Relaxed structures: ZnSiO3

In ZnSiO3, one Si atom in 8 was replaced by Be or Mo. All runs used one cell of 40 atoms, in which the atoms and the lattice relaxed.

Be substituting for Si in ZnSiO3 (Ibam), 1 in 8, spin-polarized, relaxed in r2SCAN:
40
Lattice="-5.3574 -5.4418 0.3739 -5.3606 5.4449 0.3724 -5.751 0.0031 -9.0652" pbc="T T T"
O -13.774 -0.006 -8.498
O -10.12 -1.855 -8.174
O -10.269 3.697 -8.229
Be -9.069 -0.742 -7.664
Zn -11.814 2.769 -7.51
Zn -11.65 -2.728 -7.421
Si -14.393 -0.876 -7.269
O -7.986 -1.807 -7.127
O -13.194 -1.8 -6.699
O -9.719 0.028 -6.425
O -6.163 1.691 -6.159
O -14.977 -0.006 -6.023
O -11.558 1.801 -5.829
Si -4.927 0.842 -5.555
Zn -7.712 -2.667 -5.448
Zn -7.638 2.696 -5.396
Si -10.352 0.887 -5.23
O -9.131 -3.639 -4.585
O -9.168 1.818 -4.611
O -5.492 -0.044 -4.315
O -10.963 0.038 -3.981
O -7.357 -1.777 -3.762
O -7.362 3.645 -3.722
Si -6.16 -0.907 -3.111
Zn -8.852 -2.682 -2.93
Zn -8.857 2.712 -2.931
Si -11.546 -0.845 -2.755
O -4.993 -1.827 -2.475
O -10.337 -1.731 -2.137
O -6.81 -5.394 -1.932
O -6.793 -0.042 -1.89
O -3.187 1.864 -1.624
O -8.592 1.743 -1.281
Si -2.031 0.883 -1.031
Zn -4.64 -2.715 -0.788
Zn -4.714 2.749 -0.841
Si -7.398 0.843 -0.668
O -6.198 1.755 -0.086
O -6.156 -3.696 -0.039
O -2.684 0.009 0.142

Be substituting for Si in ZnSiO3 (Ibam), 1 in 8, spin-polarized, relaxed in r2SCAN+D3(BJ)-ATM:
40
Lattice="-5.3385 -5.4247 0.383 -5.3462 5.4321 0.3789 -5.7189 0.0076 -9.0492" pbc="T T T"
O -13.702 0.006 -8.46
O -10.226 3.709 -8.2
O -10.071 -1.863 -8.14
Be -9.041 -0.722 -7.653
Zn -11.769 2.777 -7.489
Zn -11.597 -2.741 -7.392
Si -14.322 -0.862 -7.233
O -7.947 -1.776 -7.115
O -13.13 -1.799 -6.674
O -9.694 0.043 -6.42
O -6.156 1.647 -6.148
O -14.89 0.004 -5.978
O -11.54 1.797 -5.816
Si -4.898 0.839 -5.537
Zn -7.688 -2.637 -5.439
Zn -7.612 2.676 -5.384
Si -10.33 0.89 -5.221
O -9.109 -3.591 -4.568
O -9.151 1.822 -4.6
O -5.434 -0.045 -4.285
O -10.938 0.038 -3.974
O -7.328 -1.749 -3.757
O -7.329 3.616 -3.709
Si -6.124 -0.903 -3.092
Zn -8.817 -2.648 -2.912
Zn -8.829 2.698 -2.917
Si -11.512 -0.837 -2.741
O -4.973 -1.839 -2.455
O -10.291 -1.695 -2.109
O -6.81 -5.372 -1.938
O -6.755 -0.044 -1.87
O -3.16 1.895 -1.614
O -8.561 1.729 -1.269
Si -2.029 0.88 -1.033
Zn -4.615 -2.721 -0.771
Zn -4.691 2.761 -0.83
Si -7.363 0.842 -0.653
O -6.167 1.761 -0.078
O -6.115 -3.72 -0.02
O -2.701 0.01 0.128

Mo substituting for Si in ZnSiO3 (Ibam), 1 in 8, spin-polarized, relaxed in r2SCAN:
40
Lattice="-5.3902 -5.3946 0.3313 -5.4598 5.4636 0.3336 -5.8979 0.0357 -9.1775" pbc="T T T"
O -14.015 0.084 -8.594
O -10.579 -1.873 -8.413
O -10.386 3.658 -8.293
Mo -9.107 -0.773 -7.949
Zn -12.061 -2.805 -7.603
Zn -11.795 2.598 -7.49
Si -14.608 -0.793 -7.354
O -7.749 -1.697 -7.112
O -4.38 0.027 -6.797
O -13.405 -1.692 -6.744
O -9.77 0.458 -6.658
O -6.381 1.65 -6.243
O -11.728 1.819 -5.738
Si -5.084 0.904 -5.611
Zn -7.741 -2.631 -5.396
Zn -7.769 2.736 -5.405
Si -10.42 0.988 -5.273
O -9.381 -3.421 -4.735
O -9.304 1.903 -4.556
O -10.89 -0.205 -4.282
O -5.573 0.044 -4.313
O -7.552 -1.595 -3.782
O -7.476 3.712 -3.746
Si -6.285 -0.826 -3.126
Zn -9.103 -2.495 -3.039
Si -11.649 -0.73 -2.945
Zn -8.977 2.86 -2.888
O -5.171 -1.849 -2.548
O -6.783 -4.953 -2.414
O -10.535 -1.558 -2.112
O -6.864 0.051 -1.878
O -3.347 1.906 -1.739
Si -2.154 0.876 -1.363
O -8.728 1.802 -1.269
Zn -4.905 -2.854 -0.902
Zn -4.827 2.804 -0.842
Si -7.513 0.917 -0.659
O -2.779 -0.432 -0.632
O -6.422 -3.803 -0.097
O -6.306 1.817 -0.047

Mo substituting for Si in ZnSiO3 (Ibam), 1 in 8, spin-polarized, relaxed in PBEsol:
40
Lattice="-5.3855 -5.3956 0.3318 -5.4666 5.4764 0.339 -5.8966 0.0378 -9.2168" pbc="T T T"
O -14.013 0.097 -8.634
O -10.574 -1.845 -8.459
O -10.394 3.666 -8.338
Mo -9.102 -0.768 -7.953
Zn -12.05 -2.788 -7.64
Zn -11.81 2.624 -7.535
Si -14.607 -0.783 -7.39
O -7.729 -1.667 -7.132
O -13.396 -1.681 -6.775
O -4.384 0.028 -6.835
O -9.769 0.427 -6.655
O -6.376 1.678 -6.276
O -11.748 1.823 -5.797
Si -5.082 0.912 -5.643
Zn -7.726 -2.622 -5.423
Zn -7.769 2.754 -5.434
Si -10.437 1.002 -5.291
O -9.354 -3.427 -4.755
O -9.316 1.937 -4.591
O -10.911 -0.17 -4.274
O -5.582 0.053 -4.342
O -7.551 -1.604 -3.799
O -7.482 3.7 -3.76
Zn -9.089 -2.521 -3.05
Si -6.283 -0.819 -3.143
Si -11.651 -0.738 -2.938
Zn -8.987 2.855 -2.907
O -5.155 -1.837 -2.562
O -6.785 -4.991 -2.386
O -10.515 -1.573 -2.129
O -6.866 0.063 -1.893
O -3.351 1.901 -1.74
Si -2.155 0.87 -1.337
O -8.749 1.808 -1.284
Zn -4.897 -2.825 -0.906
Zn -4.822 2.806 -0.847
Si -7.521 0.931 -0.67
O -2.799 -0.431 -0.59
O -6.404 -3.791 -0.091
O -6.314 1.842 -0.053

Mo substituting for Si in ZnSiO3 (Ibam), 1 in 8, spin-polarized, relaxed in HSE06:
40
Lattice="-5.4356 -5.4655 0.3115 -5.466 5.4963 0.3247 -5.952 0.0052 -9.2038" pbc="T T T"
O -14.117 0.025 -8.656
O -10.709 -1.914 -8.458
O -10.481 3.685 -8.363
Mo -9.243 -0.868 -7.944
Zn -12.179 -2.884 -7.657
Zn -11.881 2.596 -7.554
Si -14.737 -0.86 -7.43
O -7.904 -1.861 -7.156
O -13.559 -1.789 -6.818
O -4.449 0.003 -6.84
O -9.778 0.4 -6.644
O -6.377 1.7 -6.257
O -11.721 1.829 -5.789
Si -5.116 0.888 -5.635
Zn -7.779 -2.737 -5.417
Zn -7.811 2.752 -5.437
Si -10.446 0.975 -5.287
O -9.416 -3.566 -4.752
O -9.32 1.876 -4.568
O -5.659 0.018 -4.363
O -10.966 -0.19 -4.288
O -7.572 -1.692 -3.795
O -7.509 3.749 -3.788
Si -6.333 -0.861 -3.16
Zn -9.144 -2.589 -3.073
Si -11.721 -0.786 -2.98
Zn -8.998 2.862 -2.917
O -5.182 -1.838 -2.572
O -6.845 -5.082 -2.388
O -10.612 -1.656 -2.188
O -6.936 0.022 -1.924
O -3.355 1.896 -1.74
Si -2.154 0.888 -1.336
O -8.736 1.828 -1.273
Zn -4.94 -2.873 -0.933
Zn -4.856 2.802 -0.871
Si -7.543 0.897 -0.685
O -2.755 -0.371 -0.522
O -6.459 -3.817 -0.145
O -6.312 1.764 -0.074
